Relaxed structures from a DFT study of S on N's site in Si3N4 (P63/m)

They can include metastable forms and reference structures, such as a clean host or a free molecule. Learned potentials proposed many of the starting structures, and made any amorphous part.

A periodic cell (N95SSi72, charge +1), relaxed in r2SCAN:
168
Lattice="0 13.1731 0 11.4083 6.5866 0 -3.8028 6.5866 -11.6244" pbc="T T T"
N -2.394 8.452 -10.896
N 1.046 10.979 -10.896
N 3.802 10.979 -10.896
Si 5.39 11.644 -10.896
Si -1.888 11.827 -10.898
Si 2.432 12.022 -10.896
N 5.181 13.367 -10.896
N -2.32 13.462 -10.896
N 1.359 15.132 -10.896
Si 7.382 15.483 -10.897
Si -0.214 15.857 -10.897
N -2.788 17.604 -10.897
N -0.001 17.565 -10.894
N 4.711 17.608 -10.896
S 7.605 17.566 -10.896
Si 1.585 18.235 -10.897
Si -1.374 18.604 -10.897
Si 5.913 18.799 -10.898
N 1.427 19.96 -10.896
N 5.18 21.765 -10.896
Si 3.584 22.444 -10.896
N -1.389 6.361 -9.43
Si -1.554 8.074 -9.422
N 0.018 8.771 -9.444
N 2.792 8.758 -9.441
Si 0.275 10.474 -9.424
N 6.23 11.214 -9.441
N -1.269 11.266 -9.416
N 2.384 12.964 -9.441
Si 5.128 14.285 -9.423
Si -2.413 14.379 -9.422
Si 2.187 14.683 -9.44
N 6.587 15.227 -9.416
N -1.012 15.378 -9.43
N 3.782 15.358 -9.444
Si 3.965 17.069 -9.423
N 2.398 17.783 -9.43
N 6.088 19.616 -9.417
Si 1.401 20.901 -9.44
Si 6.002 21.35 -9.423
N 7.605 21.979 -9.444
Si 7.817 23.698 -9.441
Si -1.379 5.426 -7.973
N -2.412 8.565 -7.999
Si 3.584 9.271 -7.98
N 1.058 10.97 -7.971
N 3.802 10.979 -7.991
Si 5.39 11.645 -7.981
Si -2.202 11.667 -7.988
Si 2.431 12.021 -7.981
N -2.409 13.391 -7.998
N 5.167 13.36 -7.971
N 1.368 15.14 -7.986
Si 7.4 15.835 -7.988
Si -0.208 15.855 -7.973
N -0.001 17.565 -7.964
N 4.819 17.566 -7.999
N 7.605 17.565 -8.007
Si 1.583 18.241 -7.973
Si 6.208 18.608 -7.989
N 1.415 19.964 -7.986
N 5.181 21.78 -7.971
N 8.622 24.178 -7.986
N -1.412 6.383 -6.529
Si 1.384 7.742 -6.534
Si -1.587 8.107 -6.535
N 0.002 8.78 -6.535
N 2.785 8.759 -6.533
Si 0.218 10.496 -6.532
Si 7.814 10.503 -6.535
N -1.367 11.21 -6.544
N 6.233 11.208 -6.534
N 2.387 12.97 -6.533
Si 5.176 14.325 -6.532
Si 2.207 14.692 -6.534
N -1.02 15.348 -6.528
N 6.588 15.34 -6.543
N 3.798 15.369 -6.535
Si 4.009 17.081 -6.535
N 2.429 17.791 -6.529
N 6.186 19.559 -6.544
Si 8.983 20.921 -6.534
Si 6.012 21.289 -6.532
N 7.606 21.96 -6.535
N -0.001 4.393 -5.07
Si 1.591 5.07 -5.077
Si -1.384 5.432 -5.077
N 1.405 6.793 -5.081
N 5.177 8.559 -5.081
Si 3.593 9.262 -5.085
N 1.018 10.997 -5.081
N 3.802 10.979 -5.087
N 8.625 10.995 -5.082
Si 5.393 11.656 -5.085
Si 2.42 12.018 -5.085
N 5.21 13.38 -5.081
N 1.376 15.148 -5.08
N 8.982 15.148 -5.091
Si -0.21 15.848 -5.077
Si 7.395 15.848 -5.09
N 4.822 17.582 -5.091
N 7.605 17.566 -5.096
Si 9.197 18.243 -5.09
Si 6.221 18.606 -5.091
N 9.01 19.967 -5.09
N -1.019 2.166 -3.625
N 2.437 4.624 -3.625
N 6.193 6.381 -3.64
Si 1.377 7.748 -3.635
Si 6.011 8.104 -3.633
N -0.002 8.786 -3.633
N 2.781 8.762 -3.634
N 7.603 8.781 -3.633
Si 0.207 10.503 -3.633
Si 7.812 10.495 -3.636
N 6.232 11.204 -3.635
N 2.392 12.971 -3.634
N 9.988 12.973 -3.625
Si 5.188 14.33 -3.633
Si 2.216 14.694 -3.635
Si 9.813 14.704 -3.637
N 6.588 15.349 -3.639
N 3.805 15.369 -3.633
Si 4.022 17.083 -3.637
N 10.033 17.793 -3.639
Si 8.979 20.909 -3.637
Si -0.205 2.661 -2.18
N -0.001 4.393 -2.164
Si 1.601 5.081 -2.181
Si 6.234 5.435 -2.19
N 1.393 6.804 -2.171
N 5.172 8.552 -2.182
Si 3.597 9.269 -2.192
N 1.015 11.006 -2.182
N 3.802 10.979 -2.201
N 8.622 10.98 -2.172
Si 5.385 11.656 -2.192
Si 2.424 12.012 -2.192
Si 10.01 12.022 -2.181
N 5.219 13.379 -2.182
N 1.39 15.154 -2.171
N 8.983 15.192 -2.197
Si 7.387 15.857 -2.19
N 4.86 17.559 -2.197
N 7.605 17.565 -2.18
Si 9.193 18.23 -2.189
N 8.972 19.946 -2.197
N 2.533 4.678 -0.754
N 10.388 8.641 -0.753
N 9.892 13.031 -0.754
Si 4.078 3.887 -0.744
N 6.187 6.376 -0.728
Si 8.931 7.699 -0.744
Si 1.389 7.79 -0.745
Si 5.99 8.096 -0.728
N 0 8.805 -0.727
N 2.788 8.792 -0.738
N 7.585 8.773 -0.727
Si 0.211 10.525 -0.728
Si 7.769 10.483 -0.746
N 6.202 11.194 -0.737
N 2.415 12.95 -0.737
Si 5.205 14.315 -0.727
Si 2.247 14.662 -0.745
Si 9.805 14.764 -0.744
N 6.596 15.346 -0.728
N 3.821 15.358 -0.726
N 10.031 17.801 -0.728

A periodic cell (N95SSi72, charge -1), relaxed in r2SCAN:
168
Lattice="0 13.1731 0 11.4083 6.5866 0 -3.8028 6.5866 -11.6244" pbc="T T T"
N -2.315 8.516 -10.897
N 1.051 10.988 -10.898
N 3.804 10.974 -10.899
Si -2.063 11.745 -10.896
Si 5.39 11.678 -10.899
Si 2.439 12.029 -10.898
N -2.344 13.443 -10.896
N 5.01 13.37 -10.897
Si 7.476 14.252 -10.897
N 1.349 15.136 -10.896
Si -0.23 15.861 -10.893
S 7.559 17.336 -10.899
N -2.756 17.533 -10.897
N -0.013 17.569 -10.896
N 4.697 17.653 -10.899
Si 1.573 18.238 -10.899
Si -1.399 18.618 -10.898
Si 6.06 18.707 -10.901
N 1.432 19.965 -10.9
N 5.188 21.751 -10.902
Si 3.601 22.44 -10.903
Si -1.523 8.104 -9.45
N -1.355 6.37 -9.425
N 0.053 8.791 -9.429
Si 0.255 10.501 -9.434
N 6.216 11.211 -9.443
N -1.292 11.269 -9.424
N 2.362 12.967 -9.435
Si 5.109 14.302 -9.417
Si -2.422 14.355 -9.43
Si 2.182 14.691 -9.438
N 6.613 15.097 -9.434
N -1.019 15.364 -9.424
N 3.764 15.382 -9.432
Si 3.97 17.09 -9.44
N 2.386 17.781 -9.433
N 6.124 19.596 -9.424
Si 1.409 20.906 -9.444
Si 6.006 21.316 -9.433
N 2.811 21.918 -9.448
N 7.6 21.971 -9.436
Si 7.809 23.692 -9.45
Si 7.394 15.786 -8.077
Si -1.38 5.428 -7.984
N -2.386 8.567 -8.011
Si 3.587 9.261 -7.988
N 1.043 10.981 -7.969
N 3.789 10.968 -7.99
Si -2.219 11.644 -7.998
Si 5.374 11.645 -7.988
Si 2.423 12.023 -7.981
N 5.092 13.341 -7.962
N -2.418 13.379 -7.991
N 1.361 15.136 -7.975
Si -0.216 15.848 -7.969
N 7.597 17.538 -7.991
N -0.006 17.558 -7.96
N 4.81 17.578 -8.001
Si 1.577 18.237 -7.979
Si 6.222 18.592 -8.001
N 1.422 19.963 -7.986
N 5.179 21.761 -7.978
N 8.617 24.18 -7.992
N 6.596 15.319 -6.57
N -1.411 6.379 -6.533
Si 1.38 7.737 -6.534
Si -1.59 8.107 -6.55
N 0.004 8.778 -6.53
N 2.783 8.752 -6.538
Si 0.211 10.495 -6.532
Si 7.811 10.5 -6.541
N -1.373 11.206 -6.542
N 6.227 11.205 -6.539
N 2.375 12.967 -6.527
Si 5.176 14.318 -6.543
Si 2.206 14.691 -6.526
N -1.024 15.342 -6.518
N 3.797 15.367 -6.53
Si 4.007 17.078 -6.543
N 2.422 17.785 -6.533
N 6.187 19.551 -6.548
Si 8.98 20.912 -6.534
Si 6.01 21.278 -6.539
N 7.601 21.956 -6.538
N -0.006 4.382 -5.077
Si 1.585 5.058 -5.078
Si -1.384 5.427 -5.082
N 1.403 6.785 -5.083
N 5.172 8.554 -5.088
Si 3.588 9.258 -5.088
N 1.014 10.995 -5.077
N 3.796 10.975 -5.089
N 8.618 10.997 -5.086
Si 5.389 11.652 -5.088
Si 2.414 12.017 -5.08
N 5.207 13.373 -5.085
N 1.372 15.145 -5.073
N 8.98 15.14 -5.098
Si -0.22 15.835 -5.051
Si 7.391 15.836 -5.118
N 4.818 17.58 -5.096
N 7.599 17.557 -5.091
Si 9.191 18.235 -5.091
Si 6.22 18.6 -5.096
N 9.004 19.958 -5.09
N 6.59 15.341 -3.652
N -1.011 2.143 -3.599
N 2.432 4.62 -3.63
N 6.182 6.379 -3.648
Si 1.371 7.737 -3.633
Si 6.011 8.102 -3.638
N -0.006 8.781 -3.636
N 2.776 8.755 -3.638
N 7.6 8.781 -3.644
Si 0.202 10.499 -3.627
Si 7.812 10.494 -3.633
N 6.227 11.198 -3.637
N 2.391 12.969 -3.632
N 9.993 12.963 -3.631
Si 5.186 14.327 -3.641
Si 2.213 14.697 -3.62
Si 9.81 14.69 -3.643
N 3.807 15.367 -3.639
Si 4.016 17.082 -3.639
N 10.028 17.793 -3.635
Si 8.978 20.904 -3.631
N -0.007 4.364 -2.184
Si 1.586 5.056 -2.172
Si 6.229 5.436 -2.192
N 1.385 6.79 -2.177
N 5.165 8.549 -2.19
Si 3.588 9.261 -2.19
N 1.011 11.007 -2.179
N 3.796 10.972 -2.208
N 8.613 10.991 -2.175
Si 5.38 11.653 -2.192
Si 2.422 12.015 -2.184
Si 10.025 12.004 -2.176
N 5.226 13.378 -2.189
N 1.417 15.156 -2.159
N 8.982 15.172 -2.202
Si 7.391 15.846 -2.198
N 4.848 17.569 -2.202
N 7.593 17.553 -2.184
Si 9.176 18.231 -2.186
N 8.895 19.929 -2.21
Si -0.211 2.611 -2.093
Si 8.913 7.714 -0.753
N 9.928 13.008 -0.754
Si 4.058 3.916 -0.738
N 2.51 4.683 -0.746
N 6.167 6.381 -0.735
Si 1.379 7.768 -0.737
Si 5.987 8.105 -0.728
N 10.417 8.508 -0.737
N -0.006 8.799 -0.738
N 2.783 8.777 -0.739
N 7.569 8.796 -0.739
Si 0.204 10.52 -0.721
Si 7.774 10.504 -0.733
N 6.19 11.194 -0.74
N 2.449 12.958 -0.745
Si 5.213 14.321 -0.732
Si 2.279 14.692 -0.72
Si 9.808 14.729 -0.746
N 6.615 15.332 -0.734
N 3.856 15.378 -0.744
N 10.02 17.798 -0.731

A periodic cell (N95SSi72, atomic moments summing to 0.5 μB), relaxed in r2SCAN:
168
Lattice="0 13.1731 0 11.4083 6.5866 0 -3.8028 6.5866 -11.6244" pbc="T T T"
N -2.395 8.473 -10.898
N 1.042 10.969 -10.9
N 3.805 10.977 -10.898
Si 5.397 11.643 -10.898
Si -2.015 11.757 -10.9
Si 2.425 12.011 -10.901
N 5.186 13.36 -10.898
N -2.287 13.455 -10.898
N 1.364 15.131 -10.899
Si 7.402 15.641 -10.898
Si -0.207 15.86 -10.899
N 4.708 17.537 -10.898
N -2.78 17.611 -10.898
N 0.006 17.57 -10.896
S 7.466 17.689 -10.898
Si 1.597 18.236 -10.898
Si -1.365 18.613 -10.896
Si 5.158 19.217 -10.899
N 1.414 19.96 -10.897
N 5.225 21.815 -10.898
Si 3.599 22.439 -10.898
N -1.386 6.371 -9.429
Si -1.563 8.089 -9.432
N 0.021 8.772 -9.441
N 2.808 8.754 -9.442
Si 0.253 10.481 -9.431
N -1.293 11.249 -9.423
N 6.237 11.213 -9.44
N 2.371 12.955 -9.447
Si 5.159 14.29 -9.433
Si -2.397 14.364 -9.436
Si 2.189 14.673 -9.443
N 6.598 15.245 -9.424
N 3.784 15.33 -9.438
N -1.006 15.386 -9.432
Si 3.966 17.034 -9.432
N 2.4 17.771 -9.427
N 5.996 19.654 -9.413
Si 1.404 20.906 -9.444
Si 6.025 21.376 -9.403
N 7.629 21.983 -9.438
Si 7.83 23.701 -9.44
Si -1.374 5.433 -7.973
N -2.411 8.573 -7.996
Si 3.59 9.281 -7.98
N 1.051 10.973 -7.978
N 3.799 10.99 -7.993
N 8.626 11.013 -7.981
Si 5.394 11.647 -7.982
Si -2.211 11.663 -7.998
Si 2.423 12.022 -7.986
N -2.403 13.392 -8
N 5.183 13.363 -7.974
N 1.371 15.138 -7.987
Si 7.396 15.848 -7.997
Si -0.204 15.859 -7.978
N 0.002 17.57 -7.963
N 4.812 17.55 -8.006
N 7.596 17.576 -7.991
Si 1.587 18.242 -7.978
Si 6.189 18.616 -8.037
N 1.421 19.966 -7.987
N 5.199 21.836 -7.957
N 6.172 19.561 -6.561
N -1.409 6.387 -6.525
Si 1.385 7.744 -6.536
Si -1.588 8.112 -6.538
N 0.004 8.785 -6.537
N 2.788 8.761 -6.535
Si 0.214 10.5 -6.537
Si 7.817 10.505 -6.531
N -1.369 11.213 -6.546
N 6.237 11.214 -6.531
N 2.386 12.972 -6.538
Si 5.182 14.327 -6.534
Si 2.209 14.694 -6.534
N 6.588 15.344 -6.544
N -1.018 15.352 -6.534
N 3.8 15.367 -6.534
Si 4.012 17.081 -6.54
N 2.429 17.791 -6.532
Si 8.986 20.923 -6.54
Si 6.013 21.292 -6.532
N 7.607 21.961 -6.531
N -0.002 4.398 -5.077
Si 1.591 5.07 -5.08
Si -1.384 5.441 -5.065
N 1.41 6.795 -5.083
N 5.177 8.562 -5.08
Si 3.594 9.264 -5.084
N 1.02 11.001 -5.086
N 3.803 10.982 -5.089
N 8.627 10.999 -5.079
Si 5.396 11.658 -5.085
Si 2.421 12.022 -5.088
N 5.213 13.381 -5.081
N 1.374 15.152 -5.083
N 8.98 15.153 -5.095
Si -0.212 15.854 -5.079
Si 7.394 15.853 -5.093
N 4.821 17.584 -5.094
N 7.604 17.57 -5.09
Si 9.197 18.245 -5.094
Si 6.219 18.61 -5.105
N 9.012 19.968 -5.094
N -1.017 2.17 -3.63
N 2.432 4.624 -3.629
N 6.189 6.382 -3.646
Si 1.379 7.747 -3.633
Si 6.014 8.104 -3.635
N 0.001 8.787 -3.64
N 2.783 8.764 -3.634
N 7.604 8.78 -3.636
Si 0.209 10.504 -3.637
Si 7.817 10.494 -3.631
N 6.234 11.203 -3.635
N 2.394 12.975 -3.638
N 9.974 12.976 -3.61
Si 5.188 14.333 -3.633
Si 2.214 14.7 -3.635
Si 9.814 14.706 -3.642
N 6.592 15.349 -3.638
N 3.806 15.372 -3.636
Si 4.017 17.087 -3.64
N 10.037 17.798 -3.644
Si 8.984 20.911 -3.638
Si -0.211 2.674 -2.176
N -0.012 4.403 -2.184
Si 1.59 5.076 -2.177
Si 6.225 5.435 -2.195
N 1.398 6.804 -2.172
N 5.174 8.549 -2.184
Si 3.6 9.273 -2.191
N 1.019 11.012 -2.188
N 3.804 10.984 -2.206
N 8.616 10.963 -2.165
Si 5.39 11.656 -2.191
Si 2.427 12.019 -2.192
N 5.224 13.38 -2.183
N 1.389 15.161 -2.176
N 9.001 15.246 -2.215
Si 7.392 15.868 -2.192
N 4.851 17.561 -2.199
N 7.601 17.576 -2.18
Si 9.196 18.23 -2.192
N 8.986 19.947 -2.198
Si 9.99 12.03 -2.136
N 2.508 4.66 -0.753
N 9.8 13.067 -0.76
Si 9.826 14.788 -0.768
Si 4.055 3.896 -0.744
N 6.174 6.367 -0.731
Si 8.963 7.702 -0.74
Si 1.406 7.776 -0.735
Si 5.992 8.085 -0.729
N 7.588 8.743 -0.735
N 10.402 8.658 -0.747
N 0.023 8.808 -0.735
N 2.794 8.799 -0.739
Si 7.77 10.447 -0.74
Si 0.223 10.527 -0.729
N 6.202 11.181 -0.744
N 2.416 12.958 -0.739
Si 5.207 14.319 -0.727
Si 2.239 14.676 -0.739
N 6.61 15.34 -0.73
N 3.824 15.36 -0.733
N 10.039 17.798 -0.732

A periodic cell (N47SSi36, atomic moments summing to 0.5 μB), relaxed in r2SCAN:
84
Lattice="3.8028 -6.5866 5.8122 -7.6055 0 5.8122 -3.8028 -6.5866 -5.8122" pbc="T T T"
N -2.783 -8.752 -2.166
N -6.281 -6.402 -2.151
N -2.378 -4.545 -2.211
N -1.002 -11.209 -0.755
N -4.782 -4.432 -0.751
Si -3.628 -9.242 -0.733
N -5.207 -8.551 -0.735
N -8.98 -6.789 -0.732
N -1.483 -6.722 -0.747
Si -6.195 -5.434 -0.722
Si -1.586 -4.998 -0.743
N -1.362 -1.926 -0.734
Si -0.199 -11.725 0.725
S -0.033 -8.952 0.735
N -7.607 -8.769 0.731
N -2.894 -8.689 0.723
Si -6.02 -8.098 0.732
Si -8.976 -7.72 0.734
Si -1.565 -7.602 0.726
N -6.178 -6.374 0.733
N -2.406 -4.556 0.721
Si -4.006 -3.896 0.707
N -3.798 -2.182 0.714
Si -2.211 -1.509 0.72
Si -2.499 -12.044 2.215
Si -5.411 -11.636 2.186
N -0.994 -11.212 2.207
N -3.822 -10.955 2.183
Si -3.619 -9.242 2.185
N -5.2 -8.548 2.196
N -8.978 -6.789 2.204
N -1.494 -6.723 2.199
Si -6.191 -5.427 2.18
Si 1.382 -5.389 2.186
Si -9.121 -5.061 2.19
Si -1.595 -5.002 2.189
N -7.553 -4.369 2.184
N -4.795 -4.411 2.168
N 0.003 -4.352 2.18
Si -7.34 -2.658 2.189
Si 0.216 -2.638 2.181
N -1.37 -1.935 2.177
Si -0.197 -10.518 3.578
N -2.746 -8.777 3.607
N -0.002 -8.79 3.636
Si -6.015 -8.091 3.65
Si 1.588 -8.105 3.616
Si -1.368 -7.724 3.618
N -6.199 -6.362 3.641
N 1.295 -6.397 3.592
N -2.425 -4.563 3.642
Si -4.013 -3.891 3.627
N -6.551 -2.166 3.646
N -3.807 -2.19 3.602
Si -2.229 -1.519 3.63
Si -5.164 -1.138 3.63
N -6.198 -11.179 3.657
Si -7.802 -10.514 3.691
N -7.605 -8.783 3.657
Si -8.982 -7.734 3.651
Si 1.296 -5.459 5.047
Si -5.319 -11.652 5.078
N -3.752 -10.957 5.086
Si -3.536 -9.249 5.074
N -5.082 -8.479 5.067
N -1.42 -6.774 5.076
Si -6.213 -5.381 5.074
Si -1.616 -5.048 5.089
N -7.595 -4.351 5.085
N -4.812 -4.376 5.082
N -0.026 -4.368 5.083
Si -7.381 -2.635 5.089
N -6.129 -11.259 6.539
N -2.743 -8.76 6.536
Si -5.829 -7.98 6.538
Si -1.363 -7.717 6.533
N 1.314 -6.376 6.537
N -6.133 -6.296 6.532
N -2.442 -4.606 6.547
N -6.572 -2.157 6.546
Si -4.022 -3.893 6.556
N -5.081 -8.474 8.009
N -1.411 -6.772 7.99
N -4.808 -4.392 8.027

A periodic cell (N47SSi36, charge +1), relaxed in HSE06:
84
Lattice="3.8028 -6.5866 5.8122 -7.6055 0 5.8122 -3.8028 -6.5866 -5.8122" pbc="T T T"
N -2.784 -8.781 -2.166
N -6.235 -6.414 -2.167
N -2.408 -4.562 -2.207
N -1.025 -11.133 -0.752
N -1.519 -6.731 -0.752
Si -3.636 -9.285 -0.743
N -5.202 -8.576 -0.733
N -8.992 -6.815 -0.732
Si -6.214 -5.464 -0.723
Si -1.599 -4.998 -0.741
N -4.814 -4.435 -0.737
N -1.366 -1.962 -0.737
Si -0.227 -10.879 0.726
N -7.605 -8.789 0.736
S -0.002 -8.79 0.735
N -2.89 -8.743 0.724
Si -6.016 -8.124 0.731
Si -8.976 -7.747 0.732
Si -1.695 -7.548 0.726
N -6.181 -6.401 0.732
N -2.425 -4.581 0.725
Si -4.025 -3.912 0.719
N -3.804 -2.203 0.711
Si -2.212 -1.544 0.72
Si -2.481 -12.074 2.193
Si -5.415 -11.668 2.179
N -1.023 -11.136 2.204
N -3.822 -10.997 2.18
Si -3.627 -9.289 2.194
N -5.197 -8.571 2.2
N -8.999 -6.813 2.199
N -1.522 -6.732 2.205
Si -6.209 -5.453 2.179
Si 1.38 -5.397 2.196
Si -9.162 -5.094 2.195
Si -1.605 -5.001 2.196
N -7.586 -4.408 2.179
N -4.817 -4.424 2.175
N -0.002 -4.376 2.18
Si -7.326 -2.708 2.197
Si 0.215 -2.661 2.179
N -1.372 -1.971 2.176
N -6.219 -11.206 3.646
Si -7.808 -10.513 3.648
Si -0.217 -10.511 3.622
N -2.74 -8.818 3.605
N -0.001 -8.79 3.616
Si -6.012 -8.103 3.647
Si 1.597 -8.116 3.622
Si -8.995 -7.752 3.646
Si -1.382 -7.741 3.623
N -6.205 -6.381 3.645
N 1.346 -6.402 3.606
N -2.432 -4.577 3.648
Si -4.021 -3.903 3.627
N -6.545 -2.204 3.648
N -3.803 -2.203 3.605
Si -2.222 -1.542 3.628
Si -5.166 -1.165 3.629
N -7.606 -8.79 3.674
Si -5.359 -11.691 5.07
N -3.784 -10.998 5.088
Si -3.524 -9.3 5.07
N -5.064 -8.502 5.061
N -1.429 -6.8 5.078
Si 1.318 -5.482 5.072
Si -6.216 -5.391 5.068
Si -1.618 -5.074 5.09
N -7.603 -4.375 5.088
N -4.818 -4.39 5.08
N -0.022 -4.407 5.088
Si -7.381 -2.66 5.09
N -6.2 -11.316 6.537
N -2.751 -8.794 6.537
Si -5.686 -7.939 6.538
Si -1.37 -7.743 6.534
N 1.373 -6.41 6.536
N -6.121 -6.306 6.536
N -2.446 -4.631 6.544
Si -4.02 -3.91 6.544
N -6.584 -2.164 6.545
N -5.064 -8.499 8.015
N -1.418 -6.801 7.989
N -4.818 -4.398 8.012

A periodic cell (N47SSi36, net moment 1 μB), relaxed in HSE06:
84
Lattice="3.8028 -6.5866 5.8122 -7.6055 0 5.8122 -3.8028 -6.5866 -5.8122" pbc="T T T"
N -2.78 -8.8 -2.156
N -6.206 -6.419 -2.167
N -2.386 -4.506 -2.221
Si -1.401 -7.745 -2.121
N -1.603 -6.698 -0.757
Si -1.574 -4.977 -0.765
N -1 -11.12 -0.745
Si -3.629 -9.326 -0.735
N -5.192 -8.589 -0.733
N -8.989 -6.817 -0.729
Si -6.198 -5.465 -0.723
N -4.792 -4.443 -0.735
N -1.354 -1.973 -0.738
Si -0.196 -10.724 0.726
N -7.593 -8.788 0.731
N -2.885 -8.819 0.727
S -0.135 -8.665 0.734
Si -5.999 -8.127 0.733
Si -8.965 -7.743 0.745
Si -2.44 -7.139 0.725
N -6.188 -6.404 0.733
N -2.378 -4.539 0.725
Si -4.006 -3.919 0.72
N -3.794 -2.207 0.715
Si -2.199 -1.552 0.72
Si -2.437 -12.076 2.188
Si -5.406 -11.682 2.182
N -0.997 -11.123 2.196
N -3.809 -11.033 2.184
Si -3.625 -9.329 2.19
N -5.194 -8.59 2.203
N -9.006 -6.812 2.215
N -1.608 -6.703 2.21
Si -6.197 -5.456 2.181
Si 1.412 -5.419 2.185
Si -9.161 -5.087 2.186
Si -1.576 -4.984 2.216
N -7.573 -4.413 2.18
N -4.795 -4.433 2.178
N 0.031 -4.386 2.183
Si -7.335 -2.706 2.189
Si 0.235 -2.67 2.185
N -1.357 -1.982 2.176
N -6.213 -11.209 3.643
Si -0.21 -10.495 3.615
N -2.747 -8.838 3.601
N -0.007 -8.776 3.635
Si 1.6 -8.13 3.616
Si -1.403 -7.742 3.578
N -6.187 -6.388 3.646
N 1.379 -6.409 3.606
Si -4.005 -3.896 3.631
N -6.543 -2.203 3.642
N -3.796 -2.195 3.603
Si -2.207 -1.548 3.629
Si -5.165 -1.164 3.628
Si -7.803 -10.504 3.65
N -7.607 -8.782 3.657
Si -6.011 -8.116 3.651
N -2.403 -4.529 3.664
Si -5.356 -11.687 5.075
N -3.773 -11.006 5.085
Si -3.534 -9.3 5.069
N -5.08 -8.53 5.064
N -1.445 -6.814 5.062
Si 1.363 -5.489 5.073
Si -6.19 -5.411 5.079
Si -1.608 -5.089 5.091
N -7.573 -4.381 5.083
N -4.801 -4.389 5.079
N -0.006 -4.445 5.086
Si -7.366 -2.664 5.089
N -6.19 -11.299 6.533
N -2.743 -8.808 6.533
Si -5.799 -8.017 6.537
Si -1.369 -7.754 6.519
N 1.392 -6.42 6.536
N -6.074 -6.322 6.535
N -2.43 -4.634 6.547
Si -4.003 -3.911 6.545
N -6.571 -2.168 6.546
N -5.076 -8.522 8.009
N -1.422 -6.814 7.981
N -4.801 -4.397 8.008

A periodic cell (N47SSi36, charge -1), relaxed in HSE06:
84
Lattice="3.8028 -6.5866 5.8122 -7.6055 0 5.8122 -3.8028 -6.5866 -5.8122" pbc="T T T"
N -2.794 -8.741 -2.17
N -6.3 -6.405 -2.155
N -2.38 -4.548 -2.216
Si -1.593 -5.002 -0.751
N -4.781 -4.44 -0.759
N -0.992 -11.247 -0.735
Si -3.633 -9.238 -0.734
N -5.217 -8.549 -0.735
N -8.968 -6.783 -0.732
N -1.478 -6.726 -0.749
Si -6.198 -5.434 -0.731
N -1.376 -1.943 -0.734
Si -0.129 -12.086 0.727
S -0.049 -8.996 0.734
N -7.62 -8.765 0.731
N -2.908 -8.671 0.721
Si -6.033 -8.097 0.731
Si -9.001 -7.71 0.735
Si -1.55 -7.613 0.723
N -6.18 -6.372 0.731
N -2.412 -4.568 0.718
Si -4.01 -3.899 0.697
N -3.799 -2.188 0.715
Si -2.211 -1.49 0.72
Si -2.489 -12.033 2.203
Si -5.414 -11.63 2.193
N -0.986 -11.243 2.187
N -3.827 -10.948 2.184
Si -3.624 -9.239 2.182
N -5.21 -8.546 2.194
N -8.96 -6.785 2.206
N -1.492 -6.725 2.195
Si -6.197 -5.428 2.181
Si 1.378 -5.397 2.194
Si -9.126 -5.048 2.172
Si -1.598 -5.005 2.187
N -7.549 -4.363 2.192
N -4.795 -4.417 2.166
N -0.003 -4.356 2.184
Si -7.344 -2.652 2.19
Si 0.21 -2.64 2.179
N -1.385 -1.952 2.178
Si -0.212 -10.542 3.539
N -2.758 -8.763 3.606
N -0.013 -8.803 3.634
Si 1.573 -8.113 3.619
Si -8.98 -7.737 3.647
Si -1.368 -7.727 3.615
N -6.202 -6.367 3.642
N 1.271 -6.406 3.597
N -2.431 -4.568 3.641
Si -4.019 -3.894 3.627
N -3.817 -2.193 3.603
Si -2.24 -1.518 3.626
Si -5.169 -1.131 3.635
N -6.196 -11.175 3.663
Si -7.817 -10.541 3.731
N -7.613 -8.796 3.659
Si -6.028 -8.102 3.651
N -6.558 -2.162 3.651
Si -5.323 -11.637 5.096
N -3.747 -10.95 5.081
Si -3.54 -9.243 5.076
N -5.09 -8.477 5.07
N -1.435 -6.774 5.073
Si 1.305 -5.451 5.058
Si -6.219 -5.387 5.078
Si -1.616 -5.046 5.092
N -7.6 -4.356 5.082
N -4.813 -4.385 5.084
N -0.031 -4.361 5.078
Si -7.388 -2.638 5.094
N -6.121 -11.227 6.54
N -2.744 -8.752 6.538
Si -5.859 -7.997 6.54
Si -1.354 -7.711 6.534
N 1.21 -6.383 6.538
N -6.143 -6.303 6.535
N -2.447 -4.601 6.549
N -6.551 -2.211 6.547
Si -4.033 -3.89 6.567
N -5.088 -8.471 8.011
N -1.429 -6.771 7.994
N -4.807 -4.407 8.037
